Relaxed structures from a DFT study of Te on C's site in SiC (F-43m)

They can include metastable forms and reference structures, such as a clean host or a free molecule. Learned potentials proposed many of the starting structures, and made any amorphous part.

A periodic cell (C35Si36Te, charge +2), relaxed in r2SCAN:
72
Lattice="0 -4.3567 8.7134 8.7134 0 4.3567 -4.3567 8.7134 0" pbc="T T T"
Te 1.09 1.087 1.089
C -1.147 3.333 1.089
Si -2.231 4.407 2.188
Si 0.043 6.481 2.179
Si 2.44 -0.259 2.439
Si -0.256 2.443 2.434
C 1.087 -1.143 3.331
C -1.139 1.098 3.329
C 3.33 1.092 3.322
C 1.092 3.328 3.319
C -1.091 5.444 3.282
C 3.264 5.436 3.262
C 1.092 7.611 3.265
Si 0 0.009 4.382
Si 4.413 0.001 4.399
Si 2.185 2.193 4.372
Si 6.515 2.187 4.358
Si -0.006 4.39 4.409
Si 4.351 4.357 4.354
Si -2.177 6.494 4.412
Si 2.148 6.484 4.351
C 3.282 -1.086 5.449
C 1.087 1.117 5.428
C 3.274 3.274 5.447
C 5.42 5.465 5.444
C 3.208 7.574 5.448
C 5.469 1.102 5.468
C -1.095 3.271 5.457
C -3.278 5.425 5.468
C 1.097 5.437 5.456
Si -0.006 -2.178 6.514
Si 6.529 0.012 6.543
Si 2.188 0.055 6.487
Si -0.003 2.186 6.537
Si 4.363 2.195 6.538
Si -2.187 4.351 6.528
Si 2.185 4.352 6.543
Si 0.052 6.542 6.504
Si 4.344 6.522 6.541
C 5.457 -1.082 7.621
C 1.089 -1.03 7.56
C -1.09 1.091 7.619
C 3.279 1.097 7.613
C -3.275 3.205 7.573
C 1.09 3.262 7.619
C 5.439 3.28 7.635
C -1.039 5.445 7.566
C 3.263 5.446 7.631
Si 2.435 -1.918 8.452
Si 6.537 -2.174 8.708
Si 0.001 0.023 8.707
Si 4.405 0.042 8.699
Si -2.185 2.155 8.713
Si 2.181 2.173 8.699
Si 0.015 4.353 8.7
Si 4.343 4.356 8.72
Si 6.495 2.194 8.761
C 5.427 -3.264 9.776
C 7.619 -1.088 9.802
C 3.329 -1.037 9.796
C 1.111 1.067 9.791
C 5.451 1.085 9.806
C -1.034 3.205 9.8
C 3.256 3.257 9.795
Si 2.13 4.349 10.839
Si 4.382 -2.176 10.885
Si 2.186 0.009 10.883
Si 6.538 -0.001 10.894
Si 4.341 2.133 10.852
C 7.56 -3.266 11.922
C 5.445 -1.083 11.98
Si 4.093 4.101 12.812

A periodic cell (C35Si36Te), relaxed in r2SCAN:
72
Lattice="0 -4.3567 8.7134 8.7134 0 4.3567 -4.3567 8.7134 0" pbc="T T T"
Te 1.096 1.067 1.093
C -1.151 3.322 1.072
Si -2.223 4.386 2.188
Si 0.02 6.494 2.185
Si -0.262 2.448 2.433
Si 2.471 -0.304 2.473
C 1.065 -1.147 3.324
C -1.142 1.09 3.323
C 3.323 1.103 3.315
C 1.1 3.322 3.31
C -1.097 5.431 3.273
C 3.258 5.429 3.257
C 1.091 7.605 3.258
Si 6.514 2.186 4.346
Si 4.343 4.347 4.343
Si 2.151 6.495 4.337
Si -0.011 0 4.366
Si 4.39 -0.015 4.374
Si 2.186 2.198 4.357
Si -0.015 4.37 4.389
Si -2.172 6.508 4.387
C 3.274 -1.092 5.449
C 1.086 1.11 5.422
C 3.269 3.27 5.447
C 1.086 5.438 5.446
C 5.417 5.459 5.441
C 5.461 1.09 5.459
C -1.099 3.265 5.454
C -3.275 5.424 5.459
C 3.205 7.568 5.455
Si -0.013 -2.178 6.515
Si 2.185 0.034 6.496
Si 6.532 0.002 6.546
Si -0.011 2.185 6.535
Si 4.357 2.192 6.535
Si -2.188 4.341 6.533
Si 2.178 4.346 6.539
Si 0.035 6.545 6.511
Si 4.336 6.526 6.543
C 5.454 -1.087 7.616
C 1.07 -1.039 7.557
C -1.097 1.085 7.612
C 3.27 1.097 7.607
C -3.276 3.202 7.567
C 1.087 3.256 7.613
C 5.428 3.273 7.628
C -1.048 5.431 7.561
C 3.256 5.438 7.625
Si 2.43 -1.918 8.438
Si 6.532 -2.174 8.698
Si -0.011 0.009 8.696
Si 4.387 0.028 8.686
Si -2.189 2.161 8.7
Si 2.174 2.172 8.692
Si 6.498 2.197 8.744
Si -0.001 4.341 8.687
Si 4.335 4.349 8.71
C 5.419 -3.272 9.772
C 7.613 -1.092 9.796
C 3.321 -1.044 9.793
C 1.1 1.063 9.792
C 5.441 1.085 9.795
C -1.043 3.2 9.778
C 3.249 3.253 9.783
Si 2.135 4.339 10.847
Si 4.369 -2.172 10.885
Si 2.187 -0.005 10.883
Si 6.533 -0.008 10.892
Si 4.331 2.139 10.857
C 7.557 -3.262 11.916
C 5.442 -1.089 11.974
Si 4.071 4.081 12.793

A periodic cell (C35Si36Te, charge +1, atomic moments summing to 0.2 μB), relaxed in r2SCAN:
72
Lattice="0 -4.3567 8.7134 8.7134 0 4.3567 -4.3567 8.7134 0" pbc="T T T"
Te 1.096 1.078 1.095
C -1.147 3.332 1.083
Si -2.225 4.401 2.191
Si 0.036 6.489 2.185
Si -0.261 2.454 2.441
Si 2.464 -0.284 2.465
C 1.078 -1.144 3.331
C -1.139 1.096 3.328
C 3.331 1.101 3.323
C 1.099 3.328 3.319
C -1.092 5.441 3.28
C 3.264 5.435 3.262
C 1.094 7.611 3.265
Si 2.151 6.491 4.346
Si -0.003 0.007 4.376
Si 4.406 -0.004 4.391
Si 2.188 2.198 4.367
Si 6.518 2.19 4.354
Si -0.008 4.384 4.402
Si 4.35 4.356 4.352
Si -2.172 6.503 4.404
C 1.088 1.116 5.427
C 3.274 3.275 5.449
C 5.422 5.466 5.445
C 3.28 -1.086 5.452
C 5.469 1.1 5.466
C -1.095 3.271 5.459
C -3.276 5.426 5.467
C 1.095 5.439 5.454
C 3.21 7.572 5.453
Si -0.007 -2.175 6.518
Si 2.19 0.049 6.493
Si 6.533 0.009 6.546
Si -0.004 2.188 6.538
Si 4.363 2.197 6.539
Si -2.185 4.349 6.533
Si 2.185 4.351 6.544
Si 0.047 6.546 6.509
Si 4.342 6.526 6.545
C 5.459 -1.082 7.62
C 1.082 -1.031 7.56
C -1.09 1.091 7.618
C 3.277 1.1 7.613
C -3.273 3.205 7.573
C 1.09 3.262 7.619
C 5.437 3.279 7.634
C -1.041 5.441 7.566
C 3.262 5.444 7.631
Si 2.439 -1.911 8.444
Si 6.536 -2.171 8.706
Si -0.002 0.018 8.704
Si 4.4 0.038 8.694
Si -2.183 2.161 8.709
Si 2.18 2.177 8.697
Si 0.009 4.35 8.697
Si 4.342 4.355 8.717
Si 6.499 2.198 8.755
C 5.425 -3.264 9.777
C 7.619 -1.087 9.801
C 3.329 -1.036 9.797
C 1.109 1.068 9.793
C 5.449 1.087 9.804
C -1.035 3.205 9.792
C 3.255 3.258 9.792
Si 2.134 4.347 10.845
Si 4.377 -2.171 10.888
Si 2.188 0.005 10.886
Si 6.539 -0.002 10.896
Si 4.339 2.138 10.856
C 7.56 -3.262 11.921
C 5.446 -1.083 11.98
Si 4.083 4.092 12.803

A periodic cell (C71Si72Te, charge +2), relaxed in r2SCAN:
144
Lattice="-8.7134 -6.535 6.535 -8.7134 -6.535 -6.535 8.7134 -6.535 6.535" pbc="T T T"
Si -6.273 -6.799 -4.093
C -7.625 -7.685 -3.206
C -5.385 -5.448 -3.206
Si -10.882 -8.709 -2.182
Si -6.532 -8.769 -2.122
Si -8.713 -6.535 -2.147
Si -4.303 -6.545 -2.123
C -9.809 -11.981 -1.085
C -5.439 -11.981 -1.085
C -11.973 -9.795 -1.097
C -7.629 -9.829 -1.062
C -3.266 -9.802 -1.09
C -9.8 -7.626 -1.084
C -5.442 -7.632 -1.08
C -3.246 -5.442 -1.064
Si -8.717 -13.058 0.012
Si -10.889 -10.888 -0.003
Si -6.531 -10.904 0.013
Si -2.204 -10.892 0.001
Si -8.716 -8.722 0.008
Si -4.355 -8.717 0.007
Si 0.001 -8.684 0
Si -6.537 -6.542 0.008
Si -2.166 -6.53 0.011
Si -4.368 -4.367 0.006
Si -2.229 -2.234 -0.008
C -9.808 -14.156 1.089
C -5.439 -14.156 1.09
C -11.978 -11.982 1.089
C -7.624 -11.981 1.09
C -3.269 -11.981 1.09
Te 1.089 -11.987 1.088
C -9.808 -9.807 1.09
C -5.439 -9.807 1.09
C -1.148 -9.742 1.091
C -7.623 -7.633 1.09
C -3.287 -7.6 1.086
C 1.09 -7.619 1.09
C -5.459 -5.446 1.09
C -1.074 -5.447 1.09
C -3.287 -3.292 1.094
C 1.089 -3.275 1.09
C -1.148 -1.15 1.089
Si -8.717 -15.241 2.172
Si -10.889 -13.074 2.182
Si -6.531 -13.058 2.167
Si -2.204 -13.07 2.179
Si -13.043 -10.892 2.178
Si -8.716 -10.904 2.167
Si -4.358 -10.889 2.183
Si -10.892 -8.717 2.173
Si -6.531 -8.722 2.172
Si -2.23 -8.659 2.188
Si 2.179 -8.684 2.179
Si -8.71 -6.544 2.172
Si -4.368 -6.525 2.174
Si 0.003 -6.529 2.187
Si -2.166 -4.362 2.168
Si 2.176 -4.365 2.187
Si 0.001 -2.208 2.179
Si -0.261 -10.629 2.442
C -7.629 -14.134 3.242
C -7.617 -9.829 3.242
C -3.247 -5.451 3.244
C -11.972 -14.168 3.276
C -3.265 -14.161 3.269
C -9.808 -11.981 3.264
C -5.439 -11.982 3.265
C -1.148 -11.98 3.329
C -11.982 -9.802 3.269
C -3.274 -9.795 3.277
C 1.091 -9.743 3.328
C -9.805 -7.633 3.26
C -5.446 -7.626 3.264
C -1.091 -7.617 3.276
C 3.267 -7.621 3.27
C 1.089 -5.447 3.277
C -1.088 -3.272 3.269
C 3.271 -3.277 3.276
Si -6.532 -15.193 4.302
Si -8.716 -13.063 4.349
Si -6.532 -10.9 4.35
Si -8.715 -8.77 4.302
Si -6.535 -6.536 4.327
Si -4.304 -4.348 4.303
Si -10.882 -15.253 4.362
Si -4.355 -13.065 4.354
Si -10.892 -10.898 4.354
Si -2.23 -10.883 4.413
Si 2.179 -10.892 4.387
Si -4.366 -8.71 4.362
Si -0.002 -8.659 4.413
Si 4.348 -8.719 4.353
Si -2.179 -6.53 4.361
Si 2.182 -6.528 4.366
Si -0.003 -4.364 4.365
Si 4.358 -4.363 4.361
C -7.624 -16.278 5.386
C -9.8 -14.156 5.445
C -5.442 -14.151 5.439
C -7.623 -11.982 5.438
C -9.805 -9.812 5.439
C -5.447 -9.807 5.446
C -7.623 -7.685 5.386
C -3.269 -7.626 5.445
C 5.439 -7.633 5.438
C -5.386 -5.446 5.385
C -3.287 -11.986 5.471
C 1.09 -11.981 5.453
C -1.091 -9.795 5.455
C 3.267 -9.801 5.45
C 1.095 -7.598 5.473
Si -6.272 -17.164 6.272
Si -8.974 -6.799 6.273
Si -4.303 -15.194 6.527
Si -6.537 -13.064 6.528
Si -2.166 -13.06 6.541
Si -8.71 -10.9 6.528
Si -4.367 -10.898 6.546
Si 0.003 -10.885 6.543
Si -6.536 -8.744 6.535
Si -2.179 -8.711 6.541
Si 2.182 -8.706 6.543
Si -4.33 -6.535 6.536
Si 4.355 -6.539 6.533
C -5.386 -16.277 7.623
C -3.246 -14.136 7.629
C -5.46 -11.981 7.624
C -1.074 -11.982 7.625
C -3.247 -9.827 7.621
C 1.089 -9.794 7.625
C -5.386 -7.687 7.626
Si -4.368 -13.065 8.704
Si -2.166 -10.903 8.708
Si 2.176 -10.884 8.707
Si -4.304 -8.769 8.723
Si 4.359 -8.711 8.708
C -3.288 -11.977 9.779
C 1.089 -11.981 9.797
C -1.088 -9.802 9.799
C 3.271 -9.795 9.795
Si -2.23 -13.08 10.837
Si 0 -10.893 10.863
C -1.148 -11.983 11.921

A periodic cell (C71Si72Te), relaxed in r2SCAN:
144
Lattice="-8.7134 -6.535 6.535 -8.7134 -6.535 -6.535 8.7134 -6.535 6.535" pbc="T T T"
Si -6.259 -6.815 -4.085
C -7.626 -7.69 -3.205
C -5.384 -5.446 -3.207
Si -10.877 -8.709 -2.183
Si -8.716 -6.541 -2.153
Si -6.525 -8.768 -2.124
Si -4.308 -6.549 -2.127
C -9.807 -11.981 -1.083
C -5.442 -11.98 -1.083
C -11.968 -9.796 -1.098
C -7.629 -9.83 -1.064
C -3.267 -9.801 -1.09
C -9.799 -7.627 -1.08
C -5.441 -7.633 -1.074
C -3.247 -5.445 -1.066
Si -8.717 -13.06 0.012
Si -10.887 -10.887 -0.001
Si -6.531 -10.901 0.013
Si -2.199 -10.889 -0.001
Si -8.714 -8.722 0.008
Si -4.356 -8.72 0.008
Si -0.001 -8.691 0
Si -6.536 -6.543 0.006
Si -2.164 -6.529 0.011
Si -4.37 -4.371 0.003
Si -2.227 -2.229 -0.01
C -9.806 -14.156 1.091
C -5.442 -14.155 1.087
C -11.977 -11.982 1.091
C -7.623 -11.982 1.09
C -3.268 -11.983 1.09
Te 1.094 -11.984 1.093
C -9.804 -9.807 1.089
C -5.44 -9.807 1.092
C -1.148 -9.742 1.084
C -7.622 -7.632 1.093
C -3.288 -7.6 1.088
C 1.09 -7.618 1.091
C -5.461 -5.447 1.089
C -1.076 -5.444 1.089
C -3.291 -3.292 1.09
C 1.091 -3.278 1.089
C -1.149 -1.155 1.096
Si -10.886 -13.076 2.184
Si -6.531 -13.061 2.168
Si -2.198 -13.076 2.181
Si -13.046 -10.889 2.184
Si -8.716 -10.903 2.168
Si -4.359 -10.888 2.182
Si -10.888 -8.72 2.174
Si -6.531 -8.723 2.174
Si -2.225 -8.665 2.188
Si 2.182 -8.69 2.181
Si -8.712 -6.542 2.175
Si -4.369 -6.522 2.174
Si -0.001 -6.523 2.184
Si -2.168 -4.364 2.167
Si 2.181 -4.369 2.186
Si -0.001 -2.206 2.181
Si -0.273 -10.616 2.45
C -7.629 -14.135 3.244
C -7.616 -9.832 3.245
C -3.248 -5.449 3.246
C -11.967 -14.17 3.278
C -3.268 -14.163 3.271
C -9.804 -11.983 3.263
C -5.438 -11.984 3.261
C -1.148 -11.985 3.328
C -11.978 -9.801 3.273
C -3.278 -9.794 3.277
C 1.093 -9.74 3.331
C -9.805 -7.633 3.258
C -5.447 -7.624 3.26
C -1.093 -7.61 3.272
C 3.266 -7.617 3.268
C 1.088 -5.446 3.275
C -1.089 -3.277 3.267
C 3.273 -3.281 3.273
Si -6.526 -15.198 4.305
Si -6.528 -10.904 4.35
Si -8.719 -8.769 4.305
Si -6.53 -6.539 4.334
Si -4.31 -4.345 4.305
Si -10.876 -15.255 4.364
Si -8.715 -13.063 4.351
Si -4.356 -13.064 4.355
Si -10.889 -10.903 4.354
Si -2.225 -10.882 4.408
Si 2.183 -10.891 4.382
Si -4.37 -8.709 4.363
Si -0.009 -8.659 4.409
Si 4.342 -8.72 4.35
Si -2.178 -6.527 4.361
Si 2.182 -6.525 4.363
Si -0.004 -4.366 4.365
Si 4.358 -4.366 4.361
C -7.626 -16.276 5.386
C -9.799 -14.154 5.448
C -5.441 -14.15 5.442
C -7.621 -11.983 5.439
C 1.089 -11.983 5.45
C -9.806 -9.817 5.442
C -5.444 -9.813 5.447
C -7.619 -7.69 5.386
C -3.265 -7.628 5.444
C 5.431 -7.634 5.439
C -5.382 -5.449 5.389
C -3.286 -11.985 5.469
C -1.092 -9.795 5.459
C 3.264 -9.802 5.455
C 1.094 -7.596 5.469
Si -6.259 -17.151 6.266
Si -8.986 -6.816 6.266
Si -4.307 -15.201 6.527
Si -6.533 -13.062 6.529
Si -2.165 -13.059 6.54
Si -8.711 -10.904 6.527
Si -4.367 -10.902 6.548
Si 0.001 -10.888 6.541
Si -6.529 -8.741 6.535
Si -2.177 -8.71 6.544
Si 2.18 -8.703 6.541
Si -4.333 -6.542 6.535
Si 4.351 -6.538 6.531
C -5.383 -16.277 7.633
C -3.244 -14.137 7.628
C -5.458 -11.984 7.626
C -1.074 -11.983 7.625
C -3.244 -9.83 7.624
C 1.089 -9.796 7.623
C -5.384 -7.689 7.62
Si -4.366 -13.065 8.704
Si -2.163 -10.907 8.712
Si 2.176 -10.887 8.707
Si -4.306 -8.765 8.725
Si -0.002 -8.706 8.707
Si 4.355 -8.707 8.706
C -3.286 -11.98 9.783
C 1.091 -11.982 9.801
C -1.084 -9.803 9.796
C 3.27 -9.795 9.786
Si -2.225 -13.083 10.844
Si -0.003 -10.89 10.869
C -1.148 -11.982 11.924

A periodic cell (C71Si72Te, charge +1, atomic moments summing to 0.2 μB), relaxed in r2SCAN:
144
Lattice="-8.7134 -6.535 6.535 -8.7134 -6.535 -6.535 8.7134 -6.535 6.535" pbc="T T T"
Si -6.264 -6.809 -4.087
C -7.624 -7.69 -3.205
C -5.383 -5.448 -3.205
Si -10.878 -8.709 -2.183
Si -6.527 -8.771 -2.122
Si -8.713 -6.54 -2.149
Si -4.305 -6.549 -2.123
C -9.807 -11.982 -1.083
C -5.441 -11.982 -1.084
C -11.969 -9.797 -1.098
C -7.629 -9.83 -1.062
C -3.265 -9.803 -1.088
C -9.799 -7.627 -1.081
C -5.441 -7.634 -1.076
C -3.246 -5.445 -1.065
Si -8.716 -13.06 0.013
Si -10.887 -10.889 -0.001
Si -6.53 -10.903 0.013
Si -2.2 -10.892 0.001
Si -8.713 -8.722 0.009
Si -4.355 -8.72 0.009
Si 0 -8.688 0.001
Si -6.535 -6.545 0.009
Si -2.165 -6.531 0.012
Si -4.368 -4.371 0.004
Si -2.229 -2.233 -0.009
C -9.805 -14.157 1.091
C -5.44 -14.156 1.088
C -11.976 -11.983 1.092
C -7.622 -11.983 1.09
C -3.268 -11.984 1.09
Te 1.096 -11.985 1.095
C -9.805 -9.808 1.089
C -5.439 -9.808 1.092
C -1.148 -9.743 1.089
C -7.622 -7.633 1.093
C -3.287 -7.601 1.088
C 1.09 -7.618 1.092
C -5.459 -5.448 1.09
C -1.075 -5.446 1.089
C -3.29 -3.293 1.092
C 1.092 -3.279 1.09
C -1.148 -1.156 1.094
Si -10.886 -13.077 2.184
Si -6.531 -13.061 2.168
Si -2.2 -13.075 2.181
Si -13.044 -10.892 2.182
Si -8.715 -10.904 2.168
Si -4.357 -10.89 2.183
Si -10.889 -8.72 2.173
Si -6.531 -8.724 2.174
Si -2.227 -8.662 2.189
Si 2.181 -8.688 2.181
Si -8.711 -6.543 2.174
Si -4.367 -6.524 2.175
Si 0.001 -6.525 2.186
Si -2.167 -4.364 2.167
Si 2.18 -4.369 2.187
Si 0.002 -2.209 2.181
Si -0.268 -10.621 2.45
C -7.628 -14.136 3.243
C -7.616 -9.832 3.244
C -3.246 -5.45 3.245
C -11.968 -14.17 3.278
C -3.266 -14.162 3.271
C -9.804 -11.984 3.264
C -5.438 -11.984 3.263
C -1.148 -11.984 3.331
C -11.978 -9.803 3.271
C -3.276 -9.795 3.278
C 1.093 -9.742 3.332
C -9.804 -7.634 3.259
C -5.446 -7.626 3.263
C -1.092 -7.613 3.274
C 3.267 -7.619 3.269
C 1.089 -5.447 3.276
C -1.087 -3.276 3.268
C 3.273 -3.281 3.275
Si -6.528 -15.196 4.303
Si -8.717 -8.772 4.303
Si -6.531 -6.538 4.331
Si -4.306 -4.347 4.303
Si -10.878 -15.256 4.365
Si -8.714 -13.064 4.351
Si -4.355 -13.065 4.355
Si -10.89 -10.903 4.354
Si -6.529 -10.904 4.35
Si -2.228 -10.883 4.412
Si 2.182 -10.893 4.387
Si -4.367 -8.709 4.364
Si -0.005 -8.658 4.412
Si 4.345 -8.721 4.351
Si -2.178 -6.529 4.362
Si 2.182 -6.527 4.364
Si -0.002 -4.366 4.366
Si 4.359 -4.366 4.362
C -7.624 -16.277 5.386
C -9.799 -14.156 5.447
C -5.441 -14.151 5.441
C -7.621 -11.984 5.439
C -9.806 -9.816 5.441
C -5.444 -9.812 5.447
C -7.62 -7.69 5.386
C -3.265 -7.628 5.446
C 5.434 -7.635 5.439
C -5.382 -5.449 5.387
C -3.286 -11.986 5.471
C 1.091 -11.984 5.454
C -1.091 -9.796 5.458
C 3.266 -9.802 5.454
C 1.096 -7.598 5.472
Si -6.262 -17.156 6.268
Si -8.982 -6.811 6.268
Si -4.304 -15.198 6.527
Si -6.534 -13.064 6.53
Si -2.165 -13.061 6.542
Si -8.71 -10.903 6.528
Si -4.367 -10.901 6.549
Si 0.002 -10.888 6.543
Si -6.531 -8.744 6.536
Si -2.177 -8.711 6.544
Si 2.181 -8.705 6.543
Si -4.33 -6.54 6.537
Si 4.353 -6.539 6.532
C -5.383 -16.277 7.629
C -3.244 -14.138 7.629
C -5.458 -11.985 7.626
C -1.074 -11.983 7.626
C -3.244 -9.83 7.624
C 1.09 -9.797 7.624
C -5.384 -7.689 7.624
Si -4.366 -13.067 8.705
Si -2.164 -10.906 8.711
Si 2.177 -10.887 8.706
Si -4.304 -8.768 8.725
Si -0.001 -8.708 8.707
Si 4.358 -8.709 8.707
C -3.286 -11.98 9.782
C 1.091 -11.982 9.799
C -1.085 -9.804 9.798
C 3.271 -9.796 9.789
Si -2.227 -13.083 10.841
Si 0 -10.892 10.866
C -1.147 -11.983 11.922

A periodic cell (C35Si36Te, charge +2), relaxed in HSE06:
72
Lattice="0 -4.3567 8.7134 8.7134 0 4.3567 -4.3567 8.7134 0" pbc="T T T"
Te 1.09 1.087 1.089
C -1.147 3.333 1.089
Si -2.231 4.407 2.188
Si 0.043 6.481 2.179
Si 2.44 -0.259 2.439
Si -0.256 2.443 2.434
C 1.087 -1.143 3.331
C -1.139 1.098 3.329
C 3.33 1.092 3.322
C 1.092 3.328 3.319
C -1.091 5.444 3.282
C 3.264 5.436 3.262
C 1.092 7.611 3.265
Si 0 0.009 4.382
Si 4.413 0.001 4.399
Si 2.185 2.193 4.372
Si 6.515 2.187 4.358
Si -0.006 4.39 4.409
Si 4.351 4.357 4.354
Si -2.177 6.494 4.412
Si 2.148 6.484 4.351
C 3.282 -1.086 5.449
C 1.087 1.117 5.428
C 3.274 3.274 5.447
C 5.42 5.465 5.444
C 3.208 7.574 5.448
C 5.469 1.102 5.468
C -1.095 3.271 5.457
C -3.278 5.425 5.468
C 1.097 5.437 5.456
Si -0.006 -2.178 6.514
Si 6.529 0.012 6.543
Si 2.188 0.055 6.487
Si -0.003 2.186 6.537
Si 4.363 2.195 6.538
Si -2.187 4.351 6.528
Si 2.185 4.352 6.543
Si 0.052 6.542 6.504
Si 4.344 6.522 6.541
C 5.457 -1.082 7.621
C 1.089 -1.03 7.56
C -1.09 1.091 7.619
C 3.279 1.097 7.613
C -3.275 3.205 7.573
C 1.09 3.262 7.619
C 5.439 3.28 7.635
C -1.039 5.445 7.566
C 3.263 5.446 7.631
Si 2.435 -1.918 8.452
Si 6.537 -2.174 8.708
Si 0.001 0.023 8.707
Si 4.405 0.042 8.699
Si -2.185 2.155 8.713
Si 2.181 2.173 8.699
Si 0.015 4.353 8.7
Si 4.343 4.356 8.72
Si 6.495 2.194 8.761
C 5.427 -3.264 9.776
C 7.619 -1.088 9.802
C 3.329 -1.037 9.796
C 1.111 1.067 9.791
C 5.451 1.085 9.806
C -1.034 3.205 9.8
C 3.256 3.257 9.795
Si 2.13 4.349 10.839
Si 4.382 -2.176 10.885
Si 2.186 0.009 10.883
Si 6.538 -0.001 10.894
Si 4.341 2.133 10.852
C 7.56 -3.266 11.922
C 5.445 -1.083 11.98
Si 4.093 4.101 12.812

A periodic cell (C35Si36Te, charge +1, net moment 1 μB), relaxed in HSE06:
72
Lattice="0 -4.3567 8.7134 8.7134 0 4.3567 -4.3567 8.7134 0" pbc="T T T"
Te 1.096 1.078 1.095
C -1.147 3.332 1.083
Si -2.225 4.401 2.191
Si 0.036 6.489 2.185
Si -0.261 2.454 2.441
Si 2.464 -0.284 2.465
C 1.078 -1.144 3.331
C -1.139 1.096 3.328
C 3.331 1.101 3.323
C 1.099 3.328 3.319
C -1.092 5.441 3.28
C 3.264 5.435 3.262
C 1.094 7.611 3.265
Si 2.151 6.491 4.346
Si -0.003 0.007 4.376
Si 4.406 -0.004 4.391
Si 2.188 2.198 4.367
Si 6.518 2.19 4.354
Si -0.008 4.384 4.402
Si 4.35 4.356 4.352
Si -2.172 6.503 4.404
C 1.088 1.116 5.427
C 3.274 3.275 5.449
C 5.422 5.466 5.445
C 3.28 -1.086 5.452
C 5.469 1.1 5.466
C -1.095 3.271 5.459
C -3.276 5.426 5.467
C 1.095 5.439 5.454
C 3.21 7.572 5.453
Si -0.007 -2.175 6.518
Si 2.19 0.049 6.493
Si 6.533 0.009 6.546
Si -0.004 2.188 6.538
Si 4.363 2.197 6.539
Si -2.185 4.349 6.533
Si 2.185 4.351 6.544
Si 0.047 6.546 6.509
Si 4.342 6.526 6.545
C 5.459 -1.082 7.62
C 1.082 -1.031 7.56
C -1.09 1.091 7.618
C 3.277 1.1 7.613
C -3.273 3.205 7.573
C 1.09 3.262 7.619
C 5.437 3.279 7.634
C -1.041 5.441 7.566
C 3.262 5.444 7.631
Si 2.439 -1.911 8.444
Si 6.536 -2.171 8.706
Si -0.002 0.018 8.704
Si 4.4 0.038 8.694
Si -2.183 2.161 8.709
Si 2.18 2.177 8.697
Si 0.009 4.35 8.697
Si 4.342 4.355 8.717
Si 6.499 2.198 8.755
C 5.425 -3.264 9.777
C 7.619 -1.087 9.801
C 3.329 -1.036 9.797
C 1.109 1.068 9.793
C 5.449 1.087 9.804
C -1.035 3.205 9.792
C 3.255 3.258 9.792
Si 2.134 4.347 10.845
Si 4.377 -2.171 10.888
Si 2.188 0.005 10.886
Si 6.539 -0.002 10.896
Si 4.339 2.138 10.856
C 7.56 -3.262 11.921
C 5.446 -1.083 11.98
Si 4.083 4.092 12.803

A periodic cell (C35Si36Te), relaxed in HSE06:
72
Lattice="0 -4.3567 8.7134 8.7134 0 4.3567 -4.3567 8.7134 0" pbc="T T T"
Te 1.096 1.069 1.092
C -1.152 3.326 1.074
Si -2.226 4.392 2.188
Si 0.03 6.487 2.185
Si -0.271 2.457 2.44
Si 2.477 -0.31 2.48
C 1.069 -1.151 3.326
C -1.142 1.091 3.323
C 3.326 1.099 3.319
C 1.096 3.324 3.312
C -1.097 5.435 3.273
C 3.258 5.429 3.256
C 1.09 7.608 3.259
Si 6.516 2.187 4.346
Si 4.342 4.347 4.343
Si 2.147 6.49 4.336
Si -0.009 0 4.365
Si 4.397 -0.014 4.383
Si 2.185 2.197 4.355
Si -0.017 4.374 4.391
Si -2.176 6.501 4.395
C 3.271 -1.092 5.448
C 1.084 1.113 5.42
C 3.268 3.269 5.445
C 1.087 5.435 5.448
C 5.415 5.461 5.439
C 3.203 7.566 5.45
C 5.465 1.095 5.463
C -1.1 3.265 5.455
C -3.281 5.418 5.463
Si -0.014 -2.178 6.517
Si 2.184 0.039 6.492
Si 6.534 0.001 6.545
Si -0.011 2.185 6.536
Si 4.356 2.194 6.536
Si -2.19 4.339 6.535
Si 2.179 4.344 6.541
Si 0.037 6.546 6.507
Si 4.335 6.527 6.542
C 5.454 -1.087 7.614
C 1.073 -1.038 7.554
C -1.096 1.084 7.613
C 3.271 1.096 7.607
C -3.279 3.198 7.568
C 1.084 3.258 7.614
C 5.432 3.272 7.627
C -1.049 5.435 7.559
C 3.256 5.438 7.625
Si 2.439 -1.907 8.428
Si 6.531 -2.174 8.697
Si -0.009 0.008 8.697
Si 4.391 0.03 8.685
Si -2.188 2.16 8.701
Si 2.175 2.175 8.689
Si 6.496 2.196 8.747
Si -0.006 4.341 8.687
Si 4.336 4.346 8.707
C 5.416 -3.27 9.769
C 7.614 -1.093 9.794
C 3.325 -1.042 9.791
C 1.106 1.062 9.787
C 5.444 1.081 9.799
C -1.04 3.197 9.784
C 3.25 3.253 9.785
Si 2.129 4.339 10.842
Si 4.367 -2.173 10.886
Si 2.186 -0.007 10.882
Si 6.536 -0.011 10.894
Si 4.331 2.136 10.853
C 7.554 -3.265 11.915
C 5.441 -1.09 11.974
Si 4.065 4.075 12.786
